Crystal record: Ru4Pd5 (I4/mmm)

This crystal was derived from Ru4Ir5 (I4/mmm) by replacing Ir by Pd.

Method
Structure relaxed by r2SCAN in a DFT program. Relaxed separately: the hybrid HSE06, PBEsol and the machine-learned potential SevenNet-l3i5.

Computing times, on virtual CPUs of a shared AMD EPYC server
Method | k-points | One run
r2SCAN | 9×9×9 | 70 s on 1 CPU
PBEsol | 9×9×9 | 46 s on 1 CPU
r2SCAN+rVV10 | 9×9×9 | 40 s on 1 CPU
HSE06 | 9×9×9 | 48 s on 16 CPUs
SevenNet-l3i5 | n/a | under 1 s on 1 CPU
One run is the wall time to compute the 9-atom cell from scratch, at fixed geometry with those k-points, plus any analysis of its bands, orbitals and charges, which differs between methods.

HSE06 tends to make a metal's bands too wide and its moments too large, so a GGA is often nearer to measurement. The density of states is a broadened average over interpolated bands, and can be 20% or more from the value at the Fermi level itself.

Structure
Tetragonal, I4/mmm (No. 139), with a = 8.221 Å, c = 3.812 Å
Ru 8i (0, 0.347, 0)
Pd 2a (0, 0, 0), 8h (0.331, 0.331, 0)

Stability
At 0 K, PBEsol finds no imaginary vibration at the zone centre. In r2SCAN it is unstable against its elements.

Properties
Property | Method and value
Formation energy (eV/atom) | r2SCAN gives 0.148, HSE06 gives 0.163, PBEsol gives 0.127, SevenNet-l3i5 gives 0.126
Volume per atom (Å³) | r2SCAN gives 14.31, HSE06 gives 14.14, PBEsol gives 14.03, SevenNet-l3i5 gives 14.85
Bulk modulus (GPa) | r2SCAN gives 235, HSE06 gives 237, PBEsol gives 252, SevenNet-l3i5 gives 198
Density of states at E_F (states/eV per atom) | r2SCAN gives 1.35, HSE06 gives 0.98, PBEsol gives 1.37
Shear modulus (GPa) | r2SCAN gives 106, HSE06 gives 107, PBEsol gives 119, SevenNet-l3i5 gives 60
Debye temperature from elasticity (K) | r2SCAN gives 407, HSE06 gives 407, PBEsol gives 428, SevenNet-l3i5 gives 309
Highest phonon at Γ (cm⁻¹) | HSE06 gives 296, PBEsol gives 282, SevenNet-l3i5 gives 268

It has no band gap in r2SCAN, and the states at the Fermi level are mainly Ru d and Pd d. It has none in HSE06 either.